Relaxed structures: Hf2CH

In Hf2CH, one C atom in 7 was replaced by N, F or P. All runs used one cell of 28 atoms, in which the atoms and the lattice relaxed.

Hf2CH (R-3m), relaxed in PBEsol (GPAW):
{"group": "R-3m", "cell": {"a": 3.28, "c": 15.487}, "sites": [["C", "3b", 0, 0, 0.5], ["H", "3a", 0, 0, 0], ["Hf", "6c", 0, 0, 0.2449]]}

N substituting for C in Hf2CH (R-3m), 1 in 7, relaxed in PBEsol (GPAW):
{"group": "R-3", "cell": {"a": 8.632, "c": 15.528}, "sites": [["C", "18f", 0.0485, 0.8091, 0.6666], ["H", "3b", 0, 0, 0.5], ["H", "18f", 0.0451, 0.8075, 0.1667], ["Hf", "6c", 0, 0, 0.2547], ["Hf", "18f", 0.0475, 0.8118, 0.9214], ["Hf", "18f", 0.048, 0.8096, 0.4119], ["N", "3a", 0, 0, 0]]}

F substituting for C in Hf2CH (R-3m), 1 in 7, relaxed in PBEsol (GPAW):
{"group": "R-3", "cell": {"a": 8.613, "c": 15.729}, "sites": [["C", "18f", 0.0493, 0.2403, 0.166], ["F", "3b", 0, 0, 0.5], ["H", "3a", 0, 0, 0], ["H", "18f", 0.0443, 0.2421, 0.6696], ["Hf", "6c", 0, 0, 0.2465], ["Hf", "18f", 0.0474, 0.2378, 0.9112], ["Hf", "18f", 0.0508, 0.2472, 0.4163]]}

P substituting for C in Hf2CH (R-3m), 1 in 7, relaxed in PBEsol (GPAW):
{"group": "R-3", "cell": {"a": 8.779, "c": 15.647}, "sites": [["C", "18f", 0.0454, 0.811, 0.6665], ["H", "3b", 0, 0, 0.5], ["H", "18f", 0.0581, 0.8112, 0.1709], ["Hf", "6c", 0, 0, 0.2545], ["Hf", "18f", 0.0473, 0.8103, 0.4113], ["Hf", "18f", 0.0507, 0.7924, 0.9186], ["P", "3a", 0, 0, 0]]}
